Relaxed structures: WTe2

One point defect at a time was put into a sheet of WTe2: W-on-Te antisite; W vacancy. The perfect cell has 36 atoms. Its lattice was held, and the atoms relaxed.

A neutral W-on-Te antisite in a sheet of WTe2, 36-atom cell, spin-polarized, relaxed in PBE (VASP):
36
Lattice="10.6716 6.1612 0 -10.6716 6.1612 0 0 0 16.6391" pbc="T T F"
Te -3.496 2.055 6.401
Te 3.496 2.055 6.401
Te -1.749 5.081 6.401
Te 1.749 5.081 6.401
Te -8.924 5.187 6.401
Te 8.924 5.187 6.401
Te -3.557 8.215 6.371
Te 3.557 8.215 6.371
Te -5.333 5.133 6.651
Te 5.333 5.133 6.651
Te 0 8.218 6.651
W 0 2.054 7.149
W -3.37 3.999 8.301
W 3.37 3.999 8.301
W -1.97 7.077 8.285
W 1.97 7.077 8.285
W -5.336 7.409 8.285
W 5.336 7.409 8.285
W -3.365 10.158 8.285
W 3.365 10.158 8.285
W 0 10.485 8.301
W 0 4.345 8.369
W -8.687 7.069 8.369
W 8.687 7.069 8.369
Te -5.351 5.143 9.913
Te 5.351 5.143 9.913
Te 0 8.197 9.913
Te 0 2.054 9.992
Te -3.592 2.078 10.24
Te 3.592 2.078 10.24
Te -1.817 5.152 10.24
Te 1.817 5.152 10.24
Te -3.557 8.215 10.184
Te 3.557 8.215 10.184
Te -1.775 11.254 10.24
Te 1.775 11.254 10.24

A neutral W vacancy in a sheet of WTe2, 36-atom cell, spin-polarized, relaxed in PBE (VASP):
35
Lattice="10.6716 6.1612 0 -10.6716 6.1612 0 0 0 16.6391" pbc="T T F"
Te -3.603 2.091 6.454
Te -5.361 5.149 6.527
Te 1.779 5.105 6.527
Te 8.918 5.149 6.527
Te -1.834 5.155 6.454
Te 5.391 5.155 6.454
Te 0.01 8.157 6.454
Te 3.547 8.157 6.454
Te -3.512 8.253 6.454
Te 0.02 2.042 6.664
Te 3.537 2.042 6.664
Te -8.893 5.158 6.664
W -3.554 4.106 8.32
W 7.112 4.106 8.32
W -0.111 4.228 8.32
W 3.668 4.228 8.32
W -5.176 7.224 8.32
W -1.779 7.188 8.32
W 1.779 7.191 8.32
W 5.336 7.188 8.32
W 8.733 7.224 8.32
W -0.049 10.113 8.32
W 3.606 10.113 8.32
Te 0.02 2.042 9.975
Te 3.537 2.042 9.975
Te -8.893 5.158 9.975
Te -5.361 5.149 10.112
Te 1.779 5.105 10.112
Te 8.918 5.149 10.112
Te -3.603 2.091 10.185
Te -1.834 5.155 10.185
Te 5.391 5.155 10.185
Te 0.01 8.157 10.185
Te 3.547 8.157 10.185
Te -3.512 8.253 10.185
